Crystal record: Pt4Pd6LiAu (I4/mmm)

This crystal was derived from Pt2Pd3Cu (P4/mmm) by replacing 50% of the Cu by Li in an ordered pattern, then replacing Cu by Au.

Structure relaxed by r2SCAN in a DFT program. Relaxed separately: the hybrid HSE06, PBEsol and the machine-learned potential MACE-MPA-0.

Computing times, on virtual CPUs of a shared AMD EPYC server
Method | k-points | One run
r2SCAN | 7×7×7 | 95 s on 1 CPU
PBEsol | 7×7×7 | 55 s on 1 CPU
r2SCAN+rVV10 | 7×7×7 | 62 s on 1 CPU
HSE06 | 7×7×7 | 69 s on 16 CPUs
MACE-MPA-0 | n/a | under 1 s on 1 CPU
One run is the wall time to compute the 12-atom cell from scratch, at fixed geometry with those k-points, plus any analysis of its bands, orbitals and charges, which differs between methods.

HSE06 tends to make a metal's bands too wide and its moments too large, so a GGA is often nearer to measurement. The density of states is a broadened average over interpolated bands, and can be 20% or more from the value at the Fermi level itself.

Property | r2SCAN | HSE06 | PBEsol | MACE-MPA-0
Formation energy (eV/atom) | −0.135 | −0.151 | −0.124 | −0.132
Volume per atom (Å³) | 15.02 | 14.97 | 14.69 | 15.49
Bulk modulus (GPa) | n/a | n/a | 200 | 160
Density of states within 0.4 eV of E_F (states/eV per atom) | 1.24 | 0.88 | 1.28 | n/a
Shear modulus (GPa) | n/a | n/a | 63 | 54
Debye temperature from elasticity (K) | n/a | n/a | 278 | 259
Highest phonon at Γ (cm⁻¹) | 324 | 324 | 344 | 300

It has no band gap in r2SCAN, and the states at the Fermi level are mainly Pd d and Pt d. It has none in HSE06 either.

At 0 K, r2SCAN finds no imaginary vibration at the zone centre.

The crystal is tetragonal (I4/mmm). Its primitive cell in POSCAR format:
Pt4Pd6LiAu
1.0
-2.7638 2.7638 0
-2.7638 -2.7638 0
2.7638 0 11.7962
Li Au Pd Pt
1 1 6 4
Direct
0.25 0.75 0.5
0.75 0.25 0.5
0 0 0
0.5 0.5 0
0.1666 0.1666 0.3331
0.6666 0.6666 0.3331
0.3334 0.3334 0.6669
0.8334 0.8334 0.6669
0.0824 0.5824 0.1648
0.5832 0.0832 0.1663
0.4176 0.9176 0.8352
0.9168 0.4168 0.8337